Monoclinic BeZnHgTe3 from first principles

This crystal was derived from MgCd2Te3 (Cc) by replacing Mg by Be, then replacing 50% of the Cd by Zn in an ordered pattern, then replacing Cd by Hg.

How was it computed?
The geometry is from HSE06 (our DFT code, 420 eV cutoff) under symmetry constraints. Values from r2SCAN (our DFT code) and the machine-learned potential SevenNet-l3i5 follow a separate relaxation.

Computing times, on virtual CPUs of a shared AMD EPYC server
Method | k-points | One run
HSE06 (our DFT code) | 2×2×2 | 68 s on 1 CPU
r2SCAN (our DFT code) | 4×4×4 | 2.2 min on 1 CPU
SCAN+rVV10 (VASP) | 4×4×4 | not given
GLLB-SC (GPAW) | 4×4×4 | not given
DD-RSH-CAM+SOC (our DFT code) | 2×2×2 | 2.8 min on 4 CPUs
SevenNet-l3i5 | n/a | under 1 s on 1 CPU
One run is the wall time to compute the 12-atom cell from scratch, at fixed geometry with those k-points, plus any analysis of its bands, orbitals and charges, which differs between methods. One run of DD-RSH-CAM+SOC (our DFT code) leaves out the run for its permittivity. Semilocal runs correct the energies, forces and stresses of HSE06 (our DFT code) for a coarse k-mesh, and a single run's time leaves them out.

Spin-orbit coupling is left out of the properties listed below, though the crystal holds Hg and Te. The HSE06 k-mesh is coarse, which can put its gap about 0.05 eV off.

Where are the atoms?
The crystal is monoclinic (Cc). Its primitive cell in POSCAR format:
BeZnHgTe3
1.0
3.7141 -6.51 0.0395
3.7141 6.51 0.0395
-2.4041 0 6.9954
Be Zn Hg Te
2 2 2 6
Direct
0.9191 0.0772 0.9975
0.0772 0.9191 0.4975
0.7581 0.2437 0.5017
0.2437 0.7581 0.0017
0.5821 0.4077 0.9971
0.4077 0.5821 0.4971
0.5612 0.7465 0.8968
0.7465 0.5612 0.3968
0.3553 0.8974 0.3792
0.8974 0.3553 0.8792
0.1696 0.024 0.8518
0.024 0.1696 0.3518

What is known of its stability?
At 0 K, HSE06 finds no imaginary vibration at the zone centre.

What does the calculation predict?
Method | Band gap (eV) | Formation energy (eV/atom) | Volume per atom (Å³) | Bulk modulus (GPa)
HSE06 | 1.91 | −0.448 | 28.29 | n/a
r2SCAN | 1.47 | −0.393 | 28.31 | n/a
SevenNet-l3i5 | n/a | −0.330 | 29.39 | 43

In HSE06 the gap is direct. Local-orbital PBEsol in the program GPAW disagrees on the band gap, giving 0.99 eV.